Relaxed structures: Ba2PtO2F2

Biaxial strain was applied to Ba2PtO2F2 in the (110) plane. Positive strain is tensile. The atoms and the rest of the lattice relaxed, so that the only stress is the imposed one.

Ba2PtO2F2 (I4/mmm), unstable to distortion according to a learned potential, relaxed in PBEsol (VASP):
{"group": "I4/mmm", "cell": {"a": 4.114, "c": 14.005}, "sites": [["Ba", "4e", 0, 0, 0.364], ["F", "4d", 0, 0.5, 0.25], ["O", "4c", 0, 0.5, 0], ["Pt", "2a", 0, 0, 0]]}

Ba2PtO2F2 (I4/mmm), -1.2% biaxial strain in the (110) plane, relaxed in r2SCAN (VASP):
{"group": "Fmmm", "cell": {"a": 5.794, "b": 5.923, "c": 13.984}, "sites": [["Ba", "8i", 0, 0, 0.364], ["F", "8f", 0.25, 0.25, 0.25], ["O", "8e", 0.25, 0.25, 0], ["Pt", "4a", 0, 0, 0]]}

Ba2PtO2F2 (I4/mmm), -1.2% biaxial strain in the (110) plane, relaxed in PBEsol (VASP):
{"group": "Fmmm", "cell": {"a": 5.748, "b": 5.878, "c": 13.837}, "sites": [["Ba", "8i", 0, 0, 0.3639], ["F", "8f", 0.25, 0.25, 0.25], ["O", "8e", 0.25, 0.25, 0], ["Pt", "4a", 0, 0, 0]]}

Ba2PtO2F2 (I4/mmm), -2.4% biaxial strain in the (110) plane, relaxed in r2SCAN (VASP):
{"group": "Fmmm", "cell": {"a": 5.723, "b": 5.984, "c": 13.814}, "sites": [["Ba", "8i", 0, 0, 0.3639], ["F", "8f", 0.25, 0.25, 0.25], ["O", "8e", 0.25, 0.25, 0], ["Pt", "4a", 0, 0, 0]]}

Ba2PtO2F2 (I4/mmm), -2.4% biaxial strain in the (110) plane, relaxed in PBEsol (VASP):
{"group": "Fmmm", "cell": {"a": 5.678, "b": 5.94, "c": 13.669}, "sites": [["Ba", "8i", 0, 0, 0.3638], ["F", "8f", 0.25, 0.25, 0.25], ["O", "8e", 0.25, 0.25, 0], ["Pt", "4a", 0, 0, 0]]}

Ba2PtO2F2 (I4/mmm), -3.6% biaxial strain in the (110) plane, relaxed in r2SCAN (VASP):
{"group": "Fmmm", "cell": {"a": 5.653, "b": 6.047, "c": 13.644}, "sites": [["Ba", "8i", 0, 0, 0.3637], ["F", "8f", 0.25, 0.25, 0.25], ["O", "8e", 0.25, 0.25, 0], ["Pt", "4a", 0, 0, 0]]}

Ba2PtO2F2 (I4/mmm), -3.6% biaxial strain in the (110) plane, relaxed in PBEsol (VASP):
{"group": "Fmmm", "cell": {"a": 5.608, "b": 6.005, "c": 13.501}, "sites": [["Ba", "8i", 0, 0, 0.3637], ["F", "8f", 0.25, 0.25, 0.25], ["O", "8e", 0.25, 0.25, 0], ["Pt", "4a", 0, 0, 0]]}

Ba2PtO2F2 (I4/mmm), -3.6% biaxial strain in the (110) plane, other dimensions held, relaxed in r2SCAN (VASP):
{"group": "Fmmm", "cell": {"a": 5.653, "b": 5.864, "c": 13.644}, "sites": [["Ba", "8i", 0, 0, 0.3641], ["F", "8f", 0.25, 0.25, 0.25], ["O", "8e", 0.25, 0.25, 0], ["Pt", "4a", 0, 0, 0]]}

Ba2PtO2F2 (I4/mmm), -3.6% biaxial strain in the (110) plane, other dimensions held, relaxed in PBEsol (VASP):
{"group": "Fmmm", "cell": {"a": 5.608, "b": 5.818, "c": 13.501}, "sites": [["Ba", "8i", 0, 0, 0.364], ["F", "8f", 0.25, 0.25, 0.25], ["O", "8e", 0.25, 0.25, 0], ["Pt", "4a", 0, 0, 0]]}
